Computed properties of ZrCoZnIn (F-43m)

The starting structure is a calculated one from the Open Quantum Materials Database.

We optimised the atoms and lattice with plane-wave r2SCAN in our DFT code, keeping the symmetry. We then ran the hybrid HSE06 (our DFT code) on the result. For comparison we relaxed it with PBEsol (our DFT code) and the machine-learned potential SevenNet-l3i5.

Computing times, on virtual CPUs of a shared AMD EPYC server
Method | k-points | One run
r2SCAN (our DFT code) | 11×11×11 | 39 s on 1 CPU
PBEsol (our DFT code) | 11×11×11 | 24 s on 1 CPU
r2SCAN-L (VASP) | 11×11×11 | not given
MS2 (VASP) | 11×11×11 | not given
HSE06 (our DFT code) | 9×9×9 | 93 s on 4 CPUs
SevenNet-l3i5 | n/a | under 1 s on 1 CPU
PBEsol+DMFT (w2dynamics) | 16×16×16 | not given
One run is the wall time to compute the 4-atom cell from scratch, at fixed geometry with those k-points, plus any analysis of its bands, orbitals and charges, which differs between methods. DMFT's k-points and times are for primitive cells, which can have fewer atoms, and one run covers its bands and all the iterations of its loop.

The properties listed below are for a state with no moment on Co. The Fermi velocity is from interpolated bands, which at times puts it 10 to 20% too low. The density of states is a broadened average over interpolated bands, and can be 20% or more from the value at the Fermi level itself.

Property | Method and value
Band gap (eV) | r2SCAN gives 0.02, HSE06 gives 0.17, PBEsol gives 0.00
Formation energy (eV/atom) | r2SCAN gives −0.186, PBEsol gives −0.242, SevenNet-l3i5 gives −0.238
Volume per atom (Å³) | r2SCAN gives 16.13, PBEsol gives 15.83, SevenNet-l3i5 gives 16.47
Bulk modulus (GPa) | PBEsol gives 139, SevenNet-l3i5 gives 126
Density of states at E_F (states/eV per atom) | PBEsol gives 0.38
Shear modulus (GPa) | PBEsol gives 44, SevenNet-l3i5 gives 19
Debye temperature from elasticity (K) | PBEsol gives 300, SevenNet-l3i5 gives 200
Highest phonon at Γ (cm⁻¹) | PBEsol gives 215, SevenNet-l3i5 gives 170
Mean Fermi velocity (10⁵ m/s) | PBEsol gives 1.9

Dynamical mean-field theory (PBEsol+DMFT in w2dynamics; U = 7.3 eV and J = 0.88 eV on Co d) describes the paramagnet at 600 K. Such results depend on U and J. The paramagnet is a semimetal, or has a gap too narrow to survive at this temperature. It has no large unscreened d moment.

At 0 K, PBEsol finds no imaginary vibration in a supercell of 256 atoms, though SevenNet-l3i5 finds it unstable, with imaginary vibration in a supercell of 32 atoms (down to 29i cm⁻¹).

Cubic, F-43m (No. 216), with a = 6.367 Å
Co 4c (1/4, 1/4, 1/4)
Zn 4d (1/4, 1/4, 3/4)
Zr 4a (0, 0, 0)
In 4b (0, 0, 1/2)